Cubic Ag7Cu from first principles

Ag7Cu was derived from Pt7Cu (Fm-3m) by replacing Pt by Ag.

Structure relaxed by r2SCAN in our DFT code. Relaxed separately: PBEsol (our DFT code) and the machine-learned potential MACE-MPA-0.

Computing times, on virtual CPUs of a shared AMD EPYC server
Method | k-points | One run
r2SCAN (our DFT code) | 8×8×8 | 39 s on 1 CPU
PBEsol (our DFT code) | 8×8×8 | 22 s on 1 CPU
LAK (VASP) | 8×8×8 | not given
HSE06 (our DFT code) | 7×7×7 | 31 s on 8 CPUs
MACE-MPA-0 | n/a | under 1 s on 1 CPU
One run is the wall time to compute the 8-atom cell from scratch, at fixed geometry with those k-points, plus any analysis of its bands, orbitals and charges, which differs between methods.

The resistivity is only the part that phonons cause in a perfect, ordered crystal, by the Boltzmann equation with harmonic phonons and no thermal expansion. In tests, half of 74 compounds measured 1.1 to 2 times r2SCAN's value, or 1.2 to 2.1 times PBEsol's, in part from their defects. A quarter measured more, carbides often several times as much, and a few about a third less than was computed. A review of the runs doubts the formation energy from LAK (VASP), as the result may owe much to the strain of another method's geometry.

The crystal is cubic (Fm-3m). Its primitive cell in JSON:
{"lattice_angstrom": [[0.0, 4.051, 4.051], [4.051, 0.0, 4.051], [4.051, 4.051, 0.0]], "species": ["Cu", "Ag", "Ag", "Ag", "Ag", "Ag", "Ag", "Ag"], "fractional": [[0.5, 0.5, 0.5], [0.0, 0.0, 0.0], [0.5, 0.0, 0.0], [0.5, 0.0, 0.5], [0.0, 0.5, 0.5], [0.0, 0.5, 0.0], [0.5, 0.5, 0.0], [0.0, 0.0, 0.5]]}

Property | Method and value
Formation energy (eV/atom) | r2SCAN gives 0.052, PBEsol gives 0.046, MACE-MPA-0 gives 0.046
Volume per atom (Å³) | r2SCAN gives 16.62, PBEsol gives 16.07, MACE-MPA-0 gives 17.38
Resistivity from phonons at 300 K (mean over directions), in μΩ cm | r2SCAN gives 2.41, PBEsol gives 2.19
Bulk modulus (GPa) | PBEsol gives 123, MACE-MPA-0 gives 87

It has no band gap in r2SCAN. It has none in HSE06 either.

At 0 K, r2SCAN finds no imaginary vibration in a supercell of 64 atoms. In r2SCAN it is unstable against its elements.